Relaxed structures: ZnSnS2

In ZnSnS2 at 2 GPa, every Sn atom was replaced by Cu, Ge or Pb. Each began in the structure of ZnSnS2, and the atoms and the lattice relaxed at 2 GPa within its symmetry.

ZnSnS2 (P4/nmm), at 2 GPa, relaxed in r2SCAN+rVV10 (our DFT code):
{"group": "P4/nmm", "origin": 2, "cell": {"a": 4.783, "c": 7.872}, "sites": [["S", "2a", 0.25, 0.75, 0], ["S", "2b", 0.25, 0.75, 0.5], ["Sn", "2c", 0.25, 0.25, 0.1502], ["Zn", "2c", 0.25, 0.25, 0.5005]]}

ZnSnS2 (P4/nmm), at 2 GPa, relaxed in rev-vdW-DF2 (CP2K):
{"group": "P4/nmm", "origin": 2, "cell": {"a": 4.835, "c": 7.777}, "sites": [["S", "2a", 0.25, 0.75, 0], ["S", "2b", 0.25, 0.75, 0.5], ["Sn", "2c", 0.25, 0.25, 0.1609], ["Zn", "2c", 0.25, 0.25, 0.5367]]}

ZnCuS2 (P4/nmm), at 2 GPa, relaxed in r2SCAN+rVV10 (our DFT code):
{"group": "P4/nmm", "origin": 2, "cell": {"a": 4.54, "c": 7.108}, "sites": [["Cu", "2c", 0.25, 0.25, 0.0528], ["S", "2a", 0.25, 0.75, 0], ["S", "2b", 0.25, 0.75, 0.5], ["Zn", "2c", 0.25, 0.25, 0.595]]}

ZnCuS2 (P4/nmm), at 2 GPa, relaxed in rVV10 (our DFT code):
{"group": "P4/nmm", "origin": 2, "cell": {"a": 4.613, "c": 7.132}, "sites": [["Cu", "2c", 0.25, 0.25, 0.0565], ["S", "2a", 0.25, 0.75, 0], ["S", "2b", 0.25, 0.75, 0.5], ["Zn", "2c", 0.25, 0.25, 0.5976]]}

ZnCuS2 (P4/nmm), at 2 GPa, relaxed in rev-vdW-DF2 (CP2K):
{"group": "P4/nmm", "origin": 2, "cell": {"a": 4.584, "c": 6.953}, "sites": [["Cu", "2c", 0.25, 0.25, 0.0647], ["S", "2a", 0.25, 0.75, 0], ["S", "2b", 0.25, 0.75, 0.5], ["Zn", "2c", 0.25, 0.25, 0.6051]]}

ZnGeS2 (P4/nmm), at 2 GPa, relaxed in r2SCAN+rVV10 (our DFT code):
{"group": "P4/nmm", "origin": 2, "cell": {"a": 4.576, "c": 8.135}, "sites": [["Ge", "2c", 0.25, 0.25, 0.1177], ["S", "2a", 0.25, 0.75, 0], ["S", "2b", 0.25, 0.75, 0.5], ["Zn", "2c", 0.25, 0.25, 0.4193]]}

ZnGeS2 (P4/nmm), at 2 GPa, relaxed in rVV10 (our DFT code):
{"group": "P4/nmm", "origin": 2, "cell": {"a": 4.67, "c": 8.246}, "sites": [["Ge", "2c", 0.25, 0.25, 0.1193], ["S", "2a", 0.25, 0.75, 0], ["S", "2b", 0.25, 0.75, 0.5], ["Zn", "2c", 0.25, 0.25, 0.4228]]}

ZnGeS2 (P4/nmm), at 2 GPa, relaxed in rev-vdW-DF2 (CP2K):
{"group": "P4/nmm", "origin": 2, "cell": {"a": 4.654, "c": 8.161}, "sites": [["Ge", "2c", 0.25, 0.25, 0.1216], ["S", "2a", 0.25, 0.75, 0], ["S", "2b", 0.25, 0.75, 0.5], ["Zn", "2c", 0.25, 0.25, 0.428]]}

ZnPbS2 (P4/nmm), at 2 GPa, relaxed in r2SCAN+rVV10 (our DFT code):
{"group": "P4/nmm", "origin": 2, "cell": {"a": 4.808, "c": 7.968}, "sites": [["Pb", "2c", 0.25, 0.25, 0.1667], ["S", "2a", 0.25, 0.75, 0], ["S", "2b", 0.25, 0.75, 0.5], ["Zn", "2c", 0.25, 0.25, 0.5388]]}

ZnPbS2 (P4/nmm), at 2 GPa, relaxed in rVV10 (our DFT code):
{"group": "P4/nmm", "origin": 2, "cell": {"a": 4.88, "c": 8.07}, "sites": [["Pb", "2c", 0.25, 0.25, 0.1689], ["S", "2a", 0.25, 0.75, 0], ["S", "2b", 0.25, 0.75, 0.5], ["Zn", "2c", 0.25, 0.25, 0.5477]]}

ZnPbS2 (P4/nmm), at 2 GPa, relaxed in rev-vdW-DF2 (CP2K):
{"group": "P4/nmm", "origin": 2, "cell": {"a": 4.85, "c": 8.027}, "sites": [["Pb", "2c", 0.25, 0.25, 0.1711], ["S", "2a", 0.25, 0.75, 0], ["S", "2b", 0.25, 0.75, 0.5], ["Zn", "2c", 0.25, 0.25, 0.5548]]}
